Relaxed structures: SrMg2N2

In SrMg2N2, a fraction x of the Sr atoms was replaced by Ba. Every composition used one cell of 15 atoms with 3 of these sites, and the atoms and the lattice relaxed.

SrMg2N2 (P-3m1), relaxed in mBEEF (VASP):
{"group": "P-3m1", "cell": {"a": 3.608, "c": 6.35}, "sites": [["Mg", "2d", "1/3", "2/3", 0.6293], ["N", "2d", "1/3", "2/3", 0.2821], ["Sr", "1a", 0, 0, 0]]}

BaSr2Mg6N6 (P-31m), relaxed in PBEsol (VASP):
{"group": "P-31m", "cell": {"a": 6.29, "c": 6.442}, "sites": [["Ba", "1a", 0, 0, 0], ["Mg", "6k", 0, 0.3347, 0.3707], ["N", "6k", 0, 0.3368, 0.7167], ["Sr", "2c", "1/3", "2/3", 0]]}

BaSr2Mg6N6 (P-31m), relaxed in mBEEF (VASP):
{"group": "P-31m", "cell": {"a": 6.292, "c": 6.465}, "sites": [["Ba", "1a", 0, 0, 0], ["Mg", "6k", 0, 0.3348, 0.3733], ["N", "6k", 0, 0.3368, 0.7132], ["Sr", "2c", "1/3", "2/3", 0]]}

Ba2SrMg6N6 (P-31m), relaxed in PBEsol (VASP):
{"group": "P-31m", "cell": {"a": 6.324, "c": 6.552}, "sites": [["Ba", "2c", "1/3", "2/3", 0], ["Mg", "6k", 0, 0.3316, 0.3732], ["N", "6k", 0, 0.3301, 0.7125], ["Sr", "1a", 0, 0, 0]]}

BaMg2N2 (P-3m1), relaxed in mBEEF (VASP):
{"group": "P-3m1", "cell": {"a": 3.671, "c": 6.679}, "sites": [["Ba", "1a", 0, 0, 0], ["Mg", "2d", "1/3", "2/3", 0.378], ["N", "2d", "1/3", "2/3", 0.7053]]}
